Relaxed structures: Ga2AlB2N5

Hydrostatic pressure was applied to Ga2AlB2N5. The atoms and the lattice relaxed at each pressure.

Ga2AlB2N5 (Imm2), relaxed in r2SCAN+rVV10 (our DFT code):
{"group": "Imm2", "cell": {"a": 2.888, "b": 14.434, "c": 4.201}, "sites": [["Al", "2a", 0, 0, 0.0406], ["B", "4d", 0, 0.4062, 0.0499], ["Ga", "4d", 0, 0.1975, 0.0431], ["N", "2b", 0, 0.5, 0.2548], ["N", "4d", 0, 0.0966, 0.3371], ["N", "4d", 0, 0.3161, 0.2533]]}

Ga2AlB2N5 (Imm2), relaxed in optB88-vdW (CP2K):
{"group": "Imm2", "cell": {"a": 2.921, "b": 14.605, "c": 4.241}, "sites": [["Al", "2a", 0, 0, 0.0414], ["B", "4d", 0, 0.4067, 0.0506], ["Ga", "4d", 0, 0.197, 0.0424], ["N", "2b", 0, 0.5, 0.2573], ["N", "4d", 0, 0.0956, 0.338], ["N", "4d", 0, 0.3168, 0.2507]]}

Ga2AlB2N5 (Imm2), at 2 GPa, relaxed in r2SCAN+rVV10 (our DFT code):
{"group": "Imm2", "cell": {"a": 2.879, "b": 14.4, "c": 4.191}, "sites": [["Al", "2a", 0, 0, 0.0404], ["B", "4d", 0, 0.4062, 0.0496], ["Ga", "4d", 0, 0.1975, 0.0434], ["N", "2b", 0, 0.5, 0.2546], ["N", "4d", 0, 0.0965, 0.3372], ["N", "4d", 0, 0.3161, 0.2533]]}

Ga2AlB2N5 (Imm2), at 2 GPa, relaxed in rVV10 (our DFT code):
{"group": "Imm2", "cell": {"a": 2.919, "b": 14.58, "c": 4.243}, "sites": [["Al", "2a", 0, 0, 0.0408], ["B", "4d", 0, 0.4066, 0.0507], ["Ga", "4d", 0, 0.1972, 0.0429], ["N", "2b", 0, 0.5, 0.2554], ["N", "4d", 0, 0.0959, 0.338], ["N", "4d", 0, 0.3168, 0.2515]]}

Ga2AlB2N5 (Imm2), at 2 GPa, relaxed in optB88-vdW (CP2K):
{"group": "Imm2", "cell": {"a": 2.911, "b": 14.566, "c": 4.231}, "sites": [["Al", "2b", 0, 0.5, 0.9588], ["B", "4d", 0, 0.0933, 0.9497], ["Ga", "4d", 0, 0.303, 0.9571], ["N", "2a", 0, 0, 0.7428], ["N", "4d", 0, 0.1832, 0.7494], ["N", "4d", 0, 0.4044, 0.6619]]}

Ga2AlB2N5 (Imm2), at 4 GPa, relaxed in r2SCAN+rVV10 (our DFT code):
{"group": "Imm2", "cell": {"a": 2.87, "b": 14.367, "c": 4.182}, "sites": [["Al", "2a", 0, 0, 0.0403], ["B", "4d", 0, 0.4063, 0.0494], ["Ga", "4d", 0, 0.1975, 0.0437], ["N", "2b", 0, 0.5, 0.2545], ["N", "4d", 0, 0.0965, 0.3373], ["N", "4d", 0, 0.3161, 0.2532]]}

Ga2AlB2N5 (Imm2), at 4 GPa, relaxed in rVV10 (our DFT code):
{"group": "Imm2", "cell": {"a": 2.909, "b": 14.542, "c": 4.232}, "sites": [["Al", "2a", 0, 0, 0.0406], ["B", "4d", 0, 0.4066, 0.0503], ["Ga", "4d", 0, 0.1973, 0.0432], ["N", "2b", 0, 0.5, 0.2553], ["N", "4d", 0, 0.0959, 0.3381], ["N", "4d", 0, 0.3169, 0.2515]]}

Ga2AlB2N5 (Imm2), at 4 GPa, relaxed in optB88-vdW (CP2K):
{"group": "Imm2", "cell": {"a": 2.901, "b": 14.529, "c": 4.22}, "sites": [["Al", "2b", 0, 0.5, 0.959], ["B", "4d", 0, 0.0932, 0.95], ["Ga", "4d", 0, 0.3029, 0.9567], ["N", "2a", 0, 0, 0.7429], ["N", "4d", 0, 0.1832, 0.7494], ["N", "4d", 0, 0.4045, 0.6618]]}

Ga2AlB2N5 (Imm2), at 6 GPa, relaxed in r2SCAN+rVV10 (our DFT code):
{"group": "Imm2", "cell": {"a": 2.862, "b": 14.334, "c": 4.173}, "sites": [["Al", "2a", 0, 0, 0.0402], ["B", "4d", 0, 0.4063, 0.0492], ["Ga", "4d", 0, 0.1976, 0.044], ["N", "2b", 0, 0.5, 0.2544], ["N", "4d", 0, 0.0965, 0.3374], ["N", "4d", 0, 0.3162, 0.2532]]}

Ga2AlB2N5 (Imm2), at 6 GPa, relaxed in rVV10 (our DFT code):
{"group": "Imm2", "cell": {"a": 2.899, "b": 14.506, "c": 4.222}, "sites": [["Al", "2b", 0, 0.5, 0.9595], ["B", "4d", 0, 0.0934, 0.9499], ["Ga", "4d", 0, 0.3027, 0.9564], ["N", "2a", 0, 0, 0.7449], ["N", "4d", 0, 0.1831, 0.7486], ["N", "4d", 0, 0.4041, 0.6618]]}

Ga2AlB2N5 (Imm2), at 6 GPa, relaxed in optB88-vdW (CP2K):
{"group": "Imm2", "cell": {"a": 2.891, "b": 14.493, "c": 4.21}, "sites": [["Al", "2a", 0, 0, 0.0408], ["B", "4d", 0, 0.4068, 0.0497], ["Ga", "4d", 0, 0.1971, 0.0436], ["N", "2b", 0, 0.5, 0.257], ["N", "4d", 0, 0.0955, 0.3383], ["N", "4d", 0, 0.3168, 0.2505]]}
